Relaxed structures: In3GaSe3S

The amount of Cd in In3GaSe3S was varied, by putting it in place of one In atom (next to 1 In and 3 S) in cells of 32 and 16 atoms. In each cell the atoms and the lattice relaxed.

Cd substituting for In (next to 1 In and 3 S) in In3GaSe3S (P3m1), 8.33% Cd, spin-polarized, relaxed in PBE+D3(BJ) (GPAW):
{"group": "P3m1", "cell": {"a": 7.872, "c": 16.127}, "sites": [["Cd", "1a", 0, 0, 0.8462], ["Ga", "1b", "1/3", "2/3", 0.1616], ["Ga", "3d", 0.3332, 0.1666, 0.161], ["In", "1a", 0, 0, 0.6753], ["In", "1b", "1/3", "2/3", 0.3244], ["In", "3d", 0.3335, 0.1668, 0.3235], ["In", "3d", 0.5013, 0.0026, 0.6703], ["In", "3d", 0.5027, 0.0053, 0.8431], ["S", "1b", "1/3", "2/3", 0.9097], ["S", "3d", 0.338, 0.169, 0.9133], ["Se", "1a", 0, 0, 0.0928], ["Se", "1a", 0, 0, 0.4058], ["Se", "1b", "1/3", "2/3", 0.5892], ["Se", "3d", 0.0005, 0.5002, 0.093], ["Se", "3d", 0.3311, 0.1655, 0.5878], ["Se", "3d", 0.5003, 0.0007, 0.4064]]}

Cd substituting for In (next to 1 In and 3 S) in In3GaSe3S (P3m1), 16.7% Cd, relaxed in PBE+D3(BJ) (GPAW):
16
Lattice="-1.9805 3.4303 0 -1.9805 -3.4303 0 0 0 32.1382" pbc="T T T"
Se -1.981 1.143 1.567
Ga -1.981 -1.143 2.666
In -1.981 -1.143 5.287
Se -1.981 1.143 6.611
Se -1.981 -1.143 9.557
In -1.981 1.143 10.89
Cd -1.981 1.143 13.681
S -1.981 -1.143 14.544
Se -1.981 1.143 17.46
Ga -1.981 -1.143 18.548
In -1.981 -1.143 21.17
Se -1.981 1.143 22.495
Se -1.981 -1.143 25.493
In -1.981 1.143 26.809
In -1.981 1.143 29.596
S -1.981 -1.143 30.733
